Relaxed structures: ScBi2FeO6

In ScBi2FeO6, one Fe atom in 4 was replaced by Ti or Mn. All runs used one cell of 40 atoms, in which the atoms and the lattice relaxed.

Ti substituting for Fe in ScBi2FeO6 (R3), 1 in 4, spin-polarized, relaxed in PBE (VASP):
{"group": "R3", "cell": {"a": 11.45, "c": 14.387}, "sites": [["Bi", "3a", 0, 0, 0.0043], ["Bi", "3a", 0, 0, 0.4983], ["Bi", "9b", 0.0065, 0.4995, 0.5017], ["Bi", "9b", 0.1608, 0.3336, 0.3385], ["Fe", "9b", 0.0042, 0.504, 0.2232], ["O", "9b", 0.0059, 0.2878, 0.9525], ["O", "9b", 0.0082, 0.2145, 0.4537], ["O", "9b", 0.0126, 0.7963, 0.9472], ["O", "9b", 0.0174, 0.7139, 0.4488], ["O", "9b", 0.0321, 0.8762, 0.6139], ["O", "9b", 0.0446, 0.1532, 0.1224], ["O", "9b", 0.1651, 0.1147, 0.2853], ["O", "9b", 0.176, 0.0397, 0.7817], ["Sc", "3a", 0, 0, 0.7156], ["Sc", "9b", 0.0026, 0.5044, 0.7222], ["Ti", "3a", 0, 0, 0.2244]]}

Mn substituting for Fe in ScBi2FeO6 (R3), 1 in 4, spin-polarized, relaxed in PBE (VASP):
40
Lattice="5.6239 -3.2477 4.743 -0.0131 -6.5268 -4.7491 5.8555 3.3965 -4.9166" pbc="T T T"
Mn 5.803 -3.169 -6.544
O 7.445 -3.585 -5.604
O 5.465 -1.49 -5.62
O 4.438 -4.55 -5.519
Bi 11.438 -6.322 -4.895
Bi 5.666 -6.451 -4.784
Bi 2.908 -1.566 -4.766
Bi 8.614 -1.485 -4.821
Sc 2.867 -4.851 -4.054
Sc 8.557 -4.791 -4.083
Sc 5.78 0.132 -4.089
O 1.075 -5.278 -3.19
O 6.793 -5.251 -3.174
O 9.079 -3.025 -3.17
O 7.132 -1.113 -3.17
O 4.143 -6.19 -3.146
O 9.946 -5.999 -3.107
O 3.386 -3.107 -3.089
O 4.044 -0.383 -3.149
O 6.263 1.915 -3.125
Bi 11.422 -3.156 -2.517
Bi 8.68 1.732 -2.503
Bi 5.687 -3.194 -2.435
Bi 2.909 1.655 -2.435
Fe 8.573 -1.552 -1.659
Fe 5.663 -6.495 -1.63
Fe 2.81 -1.633 -1.605
O 7.388 -6.874 -0.786
O 5.241 -4.735 -0.834
O 7.315 -2.755 -0.761
O 10.286 -2.014 -0.827
O 2.338 0.12 -0.831
O 8.27 0.207 -0.832
O 4.377 -7.699 -0.684
O 1.567 -2.816 -0.676
O 4.537 -2.019 -0.745
Sc 5.667 -3.213 0.725
O 6.999 -4.537 1.583
O 3.937 -3.71 1.682
O 6.161 -1.482 1.702
